Crystal record: Au6Ag5In (Immm)

The starting structure is a calculated one from the Alexandria database (agm003677139).

Method
r2SCAN: meta-GGA DFT (our DFT code), gave the structure
PBEsol: plane-wave DFT (our DFT code), relaxed for itself
PET-MAD-S 1.6: machine-learned potential, relaxed for itself

Computing times, on virtual CPUs of a shared AMD EPYC server
Method | k-points | One run
r2SCAN (our DFT code) | 8×8×8 | 2.4 min on 2 CPUs
r2SCAN (VASP) | 8×8×8 | not given
PBEsol (our DFT code) | 8×8×8 | 2.7 min on 1 CPU
HSE06 (our DFT code) | 8×8×8 | 93 s on 16 CPUs
HSEsol (our DFT code) | 8×8×8 | 1.7 min on 16 CPUs
PET-MAD-S 1.6 | n/a | under 1 s on 1 CPU
One run is the wall time to compute the 12-atom cell from scratch, at fixed geometry with those k-points, plus any analysis of its bands, orbitals and charges, which differs between methods.

The density of states is a broadened average over interpolated bands, and can be 20% or more from the value at the Fermi level itself.

Structure
The crystal is orthorhombic (Immm). Its primitive cell in fractional coordinates:
a, b, c = 4.189, 7.7, 7.7 Å; α, β, γ = 73.55°, 74.22°, 105.78°
Ag 0 0 0
Ag 0 0.3279 0.3279
Ag 0 0.6721 0.6721
Ag 0.5 0.1636 0.1636
Ag 0.5 0.8364 0.8364
In 0.5 0.5 0.5
Au 0.2477 0.7477 0.2523
Au 0.7523 0.2523 0.7477
Au 0.2518 0.4189 0.9154
Au 0.7482 0.5811 0.0846
Au 0.7482 0.9154 0.4189
Au 0.2518 0.0846 0.5811

Properties
Property | r2SCAN | PBEsol | PET-MAD-S 1.6
Formation energy (eV/atom) | −0.102 | −0.090 | −0.084
Volume per atom (Å³) | 17.68 | 17.11 | 17.92
Bulk modulus (GPa) | n/a | 140 | 102
Density of states within 0.4 eV of E_F (states/eV per atom) | 0.27 | 0.28 | n/a
Shear modulus (GPa) | n/a | 27 | 23
Debye temperature from elasticity (K) | n/a | 176 | 163
Highest phonon at Γ (cm⁻¹) | n/a | 160 | 142

It has no band gap in r2SCAN. It has none in HSE06 or HSEsol either.

Stability
At 0 K, PBEsol finds no imaginary vibration at the zone centre.